Relaxed structures: InAlN2

In InAlN2, every In atom was replaced by B or Ga. Each began in the structure of InAlN2, and the atoms and the lattice relaxed within its symmetry.

InAlN2 (R-3m), relaxed in PBE (SIESTA):
{"group": "R-3m", "cell": {"a": 3.121, "c": 15.523}, "sites": [["Al", "3a", 0, 0, 0], ["In", "3b", 0, 0, 0.5], ["N", "6c", 0, 0, 0.262]]}

BAlN2 (R-3m), unstable to distortion according to a learned potential, relaxed in r2SCAN (VASP):
{"group": "R-3m", "cell": {"a": 2.679, "c": 13.097}, "sites": [["Al", "3a", 0, 0, 0], ["B", "3b", 0, 0, 0.5], ["N", "6c", 0, 0, 0.2417]]}

BAlN2 (R-3m), unstable to distortion according to a learned potential, relaxed in PBE (SIESTA):
{"group": "R-3m", "cell": {"a": 2.701, "c": 13.237}, "sites": [["Al", "3a", 0, 0, 0], ["B", "3b", 0, 0, 0.5], ["N", "6c", 0, 0, 0.2409]]}

GaAlN2 (R-3m), relaxed in PBE (SIESTA):
{"group": "R-3m", "cell": {"a": 2.963, "c": 14.526}, "sites": [["Al", "3a", 0, 0, 0], ["Ga", "3b", 0, 0, 0.5], ["N", "6c", 0, 0, 0.254]]}

GaAlN2 (R-3m), held on the lattice of InAlN2, relaxed in PBEsol (Quantum ESPRESSO):
{"group": "R-3m", "cell": {"a": 3.076, "c": 15.278}, "sites": [["Al", "3a", 0, 0, 0], ["Ga", "3b", 0, 0, 0.5], ["N", "6c", 0, 0, 0.2536]]}

GaAlN2 (R-3m), held on the lattice of InAlN2, relaxed in LDA (VASP):
{"group": "R-3m", "cell": {"a": 3.053, "c": 15.164}, "sites": [["Al", "3a", 0, 0, 0], ["Ga", "3b", 0, 0, 0.5], ["N", "6c", 0, 0, 0.2534]]}

GaAlN2 (R-3m), held on the lattice of InAlN2, relaxed in r2SCAN (VASP):
{"group": "R-3m", "cell": {"a": 3.076, "c": 15.29}, "sites": [["Al", "3a", 0, 0, 0], ["Ga", "3b", 0, 0, 0.5], ["N", "6c", 0, 0, 0.2537]]}

GaAlN2 (R-3m), held on the lattice of InAlN2, relaxed in PBE (SIESTA):
{"group": "R-3m", "cell": {"a": 3.121, "c": 15.523}, "sites": [["Al", "3a", 0, 0, 0], ["Ga", "3b", 0, 0, 0.5], ["N", "6c", 0, 0, 0.2544]]}
